Relaxed structures: TiVO4

One point defect at a time was put into TiVO4: O vacancy (next to 1 Ti and 2 V); Ti vacancy. The perfect cell has 24 atoms. Its lattice was held, and the atoms relaxed.

A neutral O vacancy (next to 1 Ti and 2 V) in TiVO4 (Cmmm), 24-atom cell, spin-polarized, relaxed in PBE (VASP):
{"group": "Imm2", "cell": {"a": 6.518, "b": 11.623, "c": 6.578}, "sites": [["O", "2a", 0, 0, 0.1572], ["O", "2b", 0, 0.5, 0.1956], ["O", "2b", 0, 0.5, 0.8031], ["O", "4d", 0, 0.2532, 0.8063], ["O", "4d", 0, 0.2582, 0.2072], ["O", "8e", 0.1933, 0.1206, 0.5028], ["O", "8e", 0.2048, 0.3749, 0.4978], ["Ti", "2a", 0, 0, 0.4378], ["Ti", "2b", 0, 0.5, 0.4909], ["Ti", "4d", 0, 0.2493, 0.5178], ["V", "4d", 0, 0.1482, 0.0241], ["V", "4d", 0, 0.38, 0.9973]]}

A neutral Ti vacancy in TiVO4 (Cmmm), 24-atom cell, relaxed in PBE (VASP):
{"group": "Immm", "cell": {"a": 6.518, "b": 6.578, "c": 11.623}, "sites": [["O", "4g", 0, 0.1834, 0], ["O", "4h", 0, 0.1876, 0.5], ["O", "8l", 0, 0.1929, 0.2422], ["O", "8m", 0.1995, 0.5, 0.3773], ["O", "8m", 0.2267, 0.5, 0.1403], ["Ti", "2b", 0, 0.5, 0.5], ["Ti", "4j", 0, 0.5, 0.2375], ["V", "4i", 0, 0, 0.1181], ["V", "4i", 0, 0, 0.3753]]}
